Trigonal Li2Sn2O3 from first principles

Li2Sn2O3 was built from Na2Sn2O3 (R-3m; itself made from K2Sn2O3 by substitution) by replacing Na by Li.

How was it computed?
We optimised the atoms and lattice with plane-wave PBEsol in VASP, keeping the symmetry. For comparison we relaxed it with the machine-learned potential MACE-MPA-0.

Computing times, on virtual CPUs of a shared server
Method | k-points | One run
PBEsol (VASP) | 5×5×5 | 45 s on 1 CPU
MACE-MPA-0 | n/a | under 1 s on 1 CPU
One run is the wall time to compute the 7-atom cell from scratch, at fixed geometry with those k-points, plus any analysis of its bands, orbitals and charges, which differs between methods.

A machine-learned potential finds that this structure, once disturbed, distorts and gains at least 237 meV per atom.

Where are the atoms?
The crystal is trigonal (R-3m). Its primitive cell in POSCAR format:
Li2Sn2O3
1.0
2.9016 1.6752 3.8224
-2.9016 1.6752 3.8224
0 -3.3505 3.8224
O Li Sn
3 2 2
Direct
0 0.5 0
0 0 0.5
0.5 0 0
0.5 0.5 0.5
0 0 0
0.2649 0.2649 0.2649
0.7351 0.7351 0.7351

What does the calculation predict?
Property | PBEsol | MACE-MPA-0
Band gap (eV) | 1.83 | n/a
Formation energy (eV/atom) | −1.370 | −1.405
Volume per atom (Å³) | 15.93 | 17.04
Bulk modulus (GPa) | n/a | 41
Harmonic-mean electron mass (m_e) | 0.308 | n/a
Harmonic-mean hole mass (m_e) | 0.30 | n/a
Highest TO phonon at Γ (cm⁻¹) | 753 | 684

In PBEsol the gap is direct; the conduction edge is mainly Sn p.

What is known of its stability?
At 0 K, PBEsol finds it unstable, with imaginary vibration at the zone centre (down to 257i cm⁻¹).